Relaxed structures: Ga3Al2N5

In Ga3Al2N5, one Ga atom in 15 (site 2 of 2) was replaced by Si or Pb. All runs used one cell of 50 atoms, in which the atoms and the lattice relaxed.

Si substituting for Ga (site 2 of 2) in Ga3Al2N5 (I-4m2), 1 in 15, relaxed in PBE (VASP):
{"group": "I-4", "cell": {"a": 7.102, "c": 22.368}, "sites": [["Al", "4f", 0, 0.5, 0.5475], ["Al", "8g", 0.0992, 0.8, 0.452], ["Al", "8g", 0.1001, 0.8006, 0.0482], ["Ga", "4f", 0, 0.5, 0.1473], ["Ga", "8g", 0.0972, 0.799, 0.6475], ["Ga", "8g", 0.1012, 0.7985, 0.8522], ["Ga", "8g", 0.1033, 0.7996, 0.2509], ["N", "2b", 0, 0, 0.5], ["N", "4e", 0, 0, 0.0967], ["N", "4e", 0, 0, 0.3013], ["N", "8g", 0.0916, 0.3176, 0.7969], ["N", "8g", 0.0958, 0.2977, 0.1988], ["N", "8g", 0.0997, 0.2997, 0.0003], ["N", "8g", 0.1004, 0.3006, 0.5952], ["N", "8g", 0.1021, 0.2989, 0.404], ["Si", "2d", 0, 0.5, 0.75]]}

Pb substituting for Ga (site 2 of 2) in Ga3Al2N5 (I-4m2), 1 in 15, spin-polarized, relaxed in PBE (VASP):
{"group": "I-4", "cell": {"a": 7.162, "c": 22.572}, "sites": [["Al", "4f", 0, 0.5, 0.5478], ["Al", "8g", 0.1004, 0.7988, 0.0468], ["Al", "8g", 0.1011, 0.7997, 0.4531], ["Ga", "4f", 0, 0.5, 0.1462], ["Ga", "8g", 0.0899, 0.7981, 0.2498], ["Ga", "8g", 0.1026, 0.8052, 0.8556], ["Ga", "8g", 0.1027, 0.8053, 0.6446], ["N", "2b", 0, 0, 0.5], ["N", "4e", 0, 0, 0.0921], ["N", "4e", 0, 0, 0.3019], ["N", "8g", 0.0966, 0.3018, 0.4067], ["N", "8g", 0.0995, 0.2995, 0.5947], ["N", "8g", 0.1003, 0.3006, 0.9996], ["N", "8g", 0.1062, 0.3033, 0.198], ["N", "8g", 0.1132, 0.2715, 0.8086], ["Pb", "2d", 0, 0.5, 0.75]]}
